Relaxed structures: Cr2CoB2

Films of Cr2CoB2 with (101) faces were cut to different thicknesses. Each has the bulk's composition, and bare surfaces. Indices refer to the conventional cell of the ordered crystal (P4/mbm). The in-plane lattice was held at the bulk's, and all atoms relaxed.

Cr2CoB2 (P4/mbm), spin-polarized, relaxed in PBEsol:
{"group": "P4/mbm", "cell": {"a": 5.334, "c": 2.978}, "sites": [["B", "4h", 0.1183, 0.3817, 0.5], ["Co", "2b", 0, 0, 0.5], ["Cr", "4g", 0.174, 0.674, 0]]}

The (101) surface of Cr2CoB2 (P4/mbm), 5.2 Å film, spin-polarized, relaxed in r2SCAN:
20
Lattice="5.4843 0 0 0 6.2387 0 0 0 17.8028" pbc="T T F"
Cr 3.788 3.89 6.521
B 0.639 0.976 6.799
Co 2.697 1.547 7.032
B 4.863 2.078 7.209
Cr 1.667 5.608 7.482
Cr 4.593 0.071 7.839
B 2.081 3.475 7.89
Co 0.018 3.965 8.292
B 3.358 4.596 8.485
Cr 0.977 1.768 8.765
Cr 3.719 2.407 9.038
B 0.616 5.818 9.317
Co 2.76 0.211 9.511
B 4.823 0.7 9.912
Cr 1.85 4.104 9.964
Cr 4.409 4.806 10.321
B 2.121 2.097 10.594
Co 5.439 2.628 10.771
B 3.382 3.2 11.004
Cr 1.045 0.286 11.282

The (101) surface of Cr2CoB2 (P4/mbm), 5.2 Å film, spin-polarized, relaxed in PBEsol (doubtful):
20
Lattice="5.3339 0 0 0 6.1087 0 0 0 17.8028" pbc="T T F"
Cr 3.53 3.809 6.6
B 0.706 1.01 6.817
Co 2.636 1.637 6.974
B 4.754 2.108 7.213
Cr 1.732 5.519 7.542
Cr 4.412 0.105 7.802
B 1.977 3.402 7.919
Co 0.011 3.929 8.123
B 3.283 4.503 8.552
Cr 0.959 1.737 8.783
Cr 3.626 2.352 9.02
B 0.617 5.694 9.25
Co 2.678 0.16 9.679
B 4.644 0.687 9.883
Cr 1.745 3.983 10
Cr 4.399 4.678 10.261
B 2.087 1.98 10.59
Co 5.303 2.451 10.828
B 3.373 3.078 10.986
Cr 0.863 0.28 11.203

The (101) surface of Cr2CoB2 (P4/mbm), 6.5 Å film, spin-polarized, relaxed in r2SCAN:
25
Lattice="5.4843 0 0 0 6.2387 0 0 0 19.1023" pbc="T T F"
Cr 3.79 3.87 6.53
B 0.641 0.965 6.793
Co 2.7 1.543 7.044
B 4.861 2.078 7.221
Cr 1.688 5.582 7.471
Cr 4.576 0.053 7.805
B 2.082 3.451 7.885
Co 0.022 3.941 8.289
B 3.374 4.568 8.505
Cr 0.979 1.758 8.733
Cr 3.687 2.435 9.086
B 0.623 5.837 9.275
Co 2.742 0.158 9.551
B 4.861 0.717 9.827
Cr 1.797 4.12 10.016
Cr 4.505 4.797 10.369
B 2.111 1.987 10.598
Co 5.462 2.613 10.813
B 3.402 3.103 11.218
Cr 0.909 0.262 11.297
Cr 3.796 0.972 11.631
B 0.623 4.477 11.882
Co 2.784 5.012 12.058
B 4.843 5.59 12.31
Cr 1.695 2.684 12.572

The (101) surface of Cr2CoB2 (P4/mbm), 6.5 Å film, spin-polarized, relaxed in PBEsol (doubtful):
25
Lattice="5.3339 0 0 0 6.1087 0 0 0 19.1023" pbc="T T F"
Cr 3.497 3.798 6.601
B 0.709 1.035 6.837
Co 2.641 1.632 7.034
B 4.725 2.106 7.257
Cr 1.703 5.485 7.487
Cr 4.434 0.09 7.789
B 1.954 3.389 7.919
Co 5.325 3.923 8.087
B 3.27 4.506 8.548
Cr 0.93 1.75 8.806
Cr 3.611 2.402 9.1
B 0.626 5.721 9.266
Co 2.667 0.155 9.551
B 4.708 0.696 9.836
Cr 1.723 4.016 10.003
Cr 4.404 4.668 10.296
B 2.064 1.912 10.555
Co 0.009 2.495 11.015
B 3.38 3.029 11.184
Cr 0.9 0.219 11.313
Cr 3.631 0.933 11.615
B 0.609 4.312 11.845
Co 2.692 4.786 12.068
B 4.624 5.383 12.265
Cr 1.837 2.62 12.501

The (101) surface of Cr2CoB2 (P4/mbm), 7.8 Å film, spin-polarized, relaxed in r2SCAN:
30
Lattice="5.4843 0 0 0 6.2387 0 0 0 20.4017" pbc="T T F"
Cr 3.804 3.865 6.528
B 0.623 0.941 6.781
Co 2.688 1.531 7.028
B 4.852 2.054 7.209
Cr 1.691 5.557 7.454
Cr 4.569 0.039 7.823
B 2.087 3.442 7.875
Co 0.014 3.922 8.303
B 3.378 4.558 8.511
Cr 0.973 1.747 8.722
Cr 3.699 2.412 9.065
B 0.625 5.813 9.268
Co 2.742 0.151 9.554
B 4.855 0.689 9.843
Cr 1.792 4.095 9.989
Cr 4.534 4.838 10.412
B 2.113 2.005 10.559
Co 0 2.543 10.848
B 3.367 3.12 11.134
Cr 0.957 0.283 11.337
Cr 3.715 0.948 11.679
B 0.636 4.376 11.891
Co 2.756 5.011 12.099
B 4.829 5.492 12.527
Cr 1.826 2.656 12.578
Cr 4.433 3.376 12.948
B 2.11 0.64 13.192
Co 5.43 1.163 13.374
B 3.365 1.754 13.62
Cr 1.062 5.069 13.874

The (101) surface of Cr2CoB2 (P4/mbm), 7.8 Å film, spin-polarized, relaxed in PBEsol (doubtful):
30
Lattice="5.3339 0 0 0 6.1087 0 0 0 20.4017" pbc="T T F"
Cr 3.492 3.804 6.611
B 0.725 1.036 6.817
Co 2.659 1.597 7.092
B 4.739 2.108 7.267
Cr 1.707 5.448 7.444
Cr 4.484 0.076 7.753
B 1.962 3.376 7.94
Co 5.321 3.924 8.129
B 3.291 4.507 8.567
Cr 0.921 1.74 8.801
Cr 3.628 2.409 9.126
B 0.627 5.701 9.239
Co 2.674 0.173 9.434
B 4.705 0.679 9.817
Cr 1.738 4.035 10.021
Cr 4.404 4.712 10.381
B 2.038 1.96 10.584
Co 0.007 2.465 10.968
B 3.294 3.046 11.163
Cr 0.961 0.229 11.276
Cr 3.588 0.898 11.601
B 0.625 4.24 11.835
Co 2.654 4.823 12.273
B 4.629 5.371 12.462
Cr 1.817 2.562 12.648
Cr 4.374 3.299 12.958
B 2.072 0.531 13.135
Co 5.326 1.041 13.31
B 3.392 1.603 13.585
Cr 0.825 4.943 13.791

The (101) surface of Cr2CoB2 (P4/mbm), 9.1 Å film, spin-polarized, relaxed in r2SCAN:
35
Lattice="5.4843 0 0 0 6.2387 0 0 0 21.7012" pbc="T T F"
Cr 3.805 3.839 6.533
B 0.624 0.924 6.783
Co 2.688 1.512 7.031
B 4.852 2.035 7.209
Cr 1.686 5.533 7.445
Cr 4.566 0.02 7.822
B 2.088 3.417 7.87
Co 0.019 3.899 8.299
B 3.377 4.539 8.502
Cr 0.971 1.72 8.731
Cr 3.699 2.391 9.07
B 0.619 5.8 9.259
Co 2.742 0.129 9.557
B 4.846 0.678 9.85
Cr 1.801 4.074 9.986
Cr 4.525 4.812 10.396
B 2.109 1.981 10.559
Co 0 2.537 10.851
B 3.375 3.093 11.142
Cr 0.96 0.262 11.306
Cr 3.683 1 11.715
B 0.638 4.396 11.851
Co 2.742 4.945 12.144
B 4.865 5.512 12.442
Cr 1.786 2.682 12.631
Cr 4.513 3.354 12.971
B 2.108 0.535 13.199
Co 5.466 1.174 13.402
B 3.396 1.657 13.831
Cr 0.918 5.054 13.879
Cr 3.798 5.78 14.256
B 0.632 3.038 14.492
Co 2.796 3.562 14.67
B 4.86 4.149 14.918
Cr 1.679 1.235 15.169

The (101) surface of Cr2CoB2 (P4/mbm), 9.1 Å film, spin-polarized, relaxed in PBEsol (doubtful):
35
Lattice="5.3339 0 0 0 6.1087 0 0 0 21.7012" pbc="T T F"
Cr 3.493 3.82 6.62
B 0.707 1.029 6.801
Co 2.65 1.624 7.031
B 4.734 2.118 7.246
Cr 1.708 5.477 7.477
Cr 4.458 0.099 7.772
B 1.95 3.397 7.922
Co 5.312 3.938 8.123
B 3.281 4.526 8.575
Cr 0.933 1.735 8.758
Cr 3.603 2.416 9.083
B 0.619 5.72 9.264
Co 2.675 0.179 9.511
B 4.696 0.705 9.845
Cr 1.73 4.032 9.999
Cr 4.402 4.718 10.381
B 2.042 1.938 10.555
Co 0 2.484 10.851
B 3.291 3.029 11.146
Cr 0.932 0.25 11.32
Cr 3.604 0.936 11.702
B 0.638 4.263 11.856
Co 2.659 4.789 12.19
B 4.715 5.356 12.437
Cr 1.731 2.551 12.618
Cr 4.401 3.233 12.944
B 2.053 0.442 13.126
Co 0.022 1.03 13.578
B 3.384 1.571 13.779
Cr 0.876 4.869 13.929
Cr 3.626 5.6 14.224
B 0.6 2.85 14.455
Co 2.684 3.344 14.67
B 4.627 3.939 14.901
Cr 1.841 1.148 15.081
